Relaxed structures: Au7Ag3Sn2

In Au7Ag3Sn2, one Sn atom in 4 was replaced by In or Bi. All runs used one cell of 24 atoms, in which the atoms and the lattice relaxed.

Au7Ag3Sn2 (P2/m), relaxed in r2SCAN (VASP):
{"group": "P2/m", "cell": {"a": 4.006, "b": 4.094, "c": 14.653, "beta": 97.3}, "sites": [["Ag", "1a", 0, 0, 0], ["Ag", "2n", 0.2152, 0.5, 0.4289], ["Au", "1e", 0.5, 0.5, 0], ["Au", "2m", 0.2888, 0, 0.5772], ["Au", "2m", 0.4292, 0, 0.8561], ["Au", "2n", 0.0738, 0.5, 0.1533], ["Sn", "2m", 0.1439, 0, 0.2856]]}

Au7Ag3Sn2 (P2/m), relaxed in PBEsol (VASP):
{"group": "P2/m", "cell": {"a": 3.953, "b": 4.025, "c": 14.615, "beta": 97.34}, "sites": [["Ag", "1a", 0, 0, 0], ["Ag", "2n", 0.215, 0.5, 0.4287], ["Au", "1e", 0.5, 0.5, 0], ["Au", "2m", 0.288, 0, 0.5758], ["Au", "2m", 0.4291, 0, 0.8556], ["Au", "2n", 0.0728, 0.5, 0.1504], ["Sn", "2m", 0.1436, 0, 0.2863]]}

In substituting for Sn in Au7Ag3Sn2 (P2/m), 1 in 4, relaxed in r2SCAN (VASP):
24
Lattice="-3.9736 4.099 -0.005 -3.9736 -4.099 -0.005 2.0467 0 14.5914" pbc="T T T"
Au -5.958 -2.051 -0.008
Ag -7.943 0 -0.006
Ag -3.973 0 -0.001
Au -5.958 2.051 -0.008
Au -5.965 0 2.111
Au -1.966 0 2.111
Au -3.968 -2.048 2.22
Au -3.968 2.048 2.22
Sn -3.956 0 4.161
In 0.012 0 4.176
Ag -3.95 -2.06 6.235
Au -5.937 0 6.169
Au -1.969 0 6.177
Ag -3.95 2.06 6.235
Ag -1.955 -2.05 8.333
Ag -1.955 2.05 8.333
Au -3.939 0 8.415
Au 0.035 0 8.409
Sn -5.92 0 10.415
Sn -1.944 0 10.416
Au -1.929 -2.048 12.342
Au -1.929 2.048 12.342
Au -3.918 0 12.49
Au 0.057 0 12.497

In substituting for Sn in Au7Ag3Sn2 (P2/m), 1 in 4, relaxed in PBEsol (VASP):
24
Lattice="-3.9202 4.0256 -0.0008 -3.9202 -4.0256 -0.0008 2.0038 0 14.5677" pbc="T T T"
Au -5.879 -2.013 0
Ag -7.837 0 0.001
Ag -3.919 0 0.005
Au -5.879 2.013 0
Au -5.884 0 2.116
Au -1.946 0 2.113
Au -3.915 -2.013 2.186
Au -3.915 2.013 2.186
Sn -3.907 0 4.17
In 0.009 0 4.173
Ag -3.903 -2.023 6.23
Au -5.864 0 6.182
Au -1.946 0 6.185
Ag -3.903 2.023 6.23
Ag -1.937 -2.013 8.325
Ag -1.937 2.013 8.325
Au -3.895 0 8.381
Au 0.024 0 8.38
Sn -5.848 0 10.396
Sn -1.931 0 10.395
Au -1.918 -2.012 12.371
Au -1.918 2.012 12.371
Au -3.878 0 12.47
Au 0.042 0 12.47

Bi substituting for Sn in Au7Ag3Sn2 (P2/m), 1 in 4, relaxed in r2SCAN (VASP):
24
Lattice="-3.9851 4.1053 -0.0038 -3.9851 -4.1053 -0.0038 2.0493 0 14.7799" pbc="T T T"
Au -5.947 0 2.047
Au -3.978 -2.034 2.145
Au -2.003 0 2.053
Au -3.978 2.034 2.145
Sn -3.965 0 4.191
Bi 0.028 0 4.245
Ag -3.962 -2.052 6.409
Au -5.903 0 6.36
Au -2.021 0 6.359
Ag -3.962 2.052 6.409
Ag -1.966 -2.05 8.498
Au 0.028 0 8.544
Ag -1.966 2.05 8.498
Au -3.957 0 8.589
Sn -5.956 0 10.567
Sn -1.949 0 10.579
Au -1.938 -2.054 12.498
Au -1.938 2.054 12.498
Au -3.939 0 12.633
Au 0.055 0 12.636
Au -3.927 -2.053 14.726
Ag -5.918 0 14.747
Ag -1.934 0 14.717
Au -3.927 2.053 14.726

Bi substituting for Sn in Au7Ag3Sn2 (P2/m), 1 in 4, relaxed in PBEsol (VASP):
24
Lattice="-3.9347 4.0332 -0.0016 -3.9347 -4.0332 -0.0016 2.0152 0 14.738" pbc="T T T"
Au -5.876 0 2.048
Au -3.929 -2.002 2.11
Au -1.979 0 2.052
Au -3.929 2.002 2.11
Sn -3.921 0 4.2
Bi 0.021 0 4.24
Ag -3.916 -2.014 6.392
Au -5.842 0 6.361
Au -1.991 0 6.359
Ag -3.916 2.014 6.392
Ag -1.946 -2.015 8.476
Au -3.911 0 8.55
Au 0.023 0 8.502
Ag -1.946 2.015 8.476
Sn -5.885 0 10.53
Sn -1.926 0 10.538
Au -1.919 -2.018 12.506
Au -1.919 2.018 12.506
Au -3.893 0 12.589
Au 0.049 0 12.594
Au -3.885 -2.017 14.687
Ag -5.851 0 14.706
Ag -1.918 0 14.677
Au -3.885 2.017 14.687
